Crystal record: Mg2InVO6 (Cc)

The starting structure is that of MgSiO3 (C2/c), with Si replaced by equal parts of In and V in one ordered arrangement.

Method
We optimised the atoms and lattice with plane-wave r2SCAN in VASP, keeping the symmetry. We then ran the hybrid HSEsol (VASP) on the result. For comparison we relaxed it with PBE (VASP) and the machine-learned potential PET-OMAD-S.

Computing times, on virtual CPUs of a shared server
Method | k-points | One run
r2SCAN (VASP) | 3×3×4 | not given
r2SCAN (GPAW) | 3×3×4 | 16 min on 8 CPUs
PBE (VASP) | 3×3×4 | not given
SCAN (VASP) | 3×3×4 | not given
HSEsol (VASP) | 2×2×2 | not given
PET-OMAD-S | n/a | under 1 s on 1 CPU
One run is the wall time to compute the 20-atom cell from scratch, at fixed geometry with those k-points, plus any analysis of its bands, orbitals and charges, which differs between methods.

Structure
data_Mg2InVO6
_symmetry_space_group_name_H-M 'Cc'
_symmetry_Int_Tables_number 9
_cell_length_a 11.049
_cell_length_b 7.904
_cell_length_c 5.813
_cell_angle_alpha 90
_cell_angle_beta 110.79
_cell_angle_gamma 90
loop_
_atom_site_label
_atom_site_fract_x
_atom_site_fract_y
_atom_site_fract_z
O1 0.3762 0.0315 0.0449
O2 0.3142 0.6305 0.2022
O3 0.158 0.2307 0.2652
O4 0.1598 0.5577 0.453
O5 0.0716 0.118 0.6291
O6 0.4053 0.351 0.3778
Mg1 0.0028 0.6849 0.2629
Mg2 0.4998 0.579 0.2577
V1 0.2449 0.4154 0.3119
In1 0.2675 0.1133 0.6954

V has 6 O at 1.71 to 2.15 Å; In has 4 O at 2.06 to 2.09 Å.

Stability
At 0 K, PET-OMAD-S finds no imaginary vibration at the zone centre.

Properties
Band gap (eV): r2SCAN gives 2.42, HSEsol gives 3.54, PBE gives 2.17
Formation energy (eV/atom): r2SCAN gives −2.483, PBE gives −2.232
Volume per atom (Å³): r2SCAN gives 11.86, PBE gives 12.34, PET-OMAD-S gives 11.89
Bulk modulus (GPa): PET-OMAD-S gives 101

In r2SCAN the gap is nearly direct; the valence edge is mainly O p; the conduction edge is mainly V d.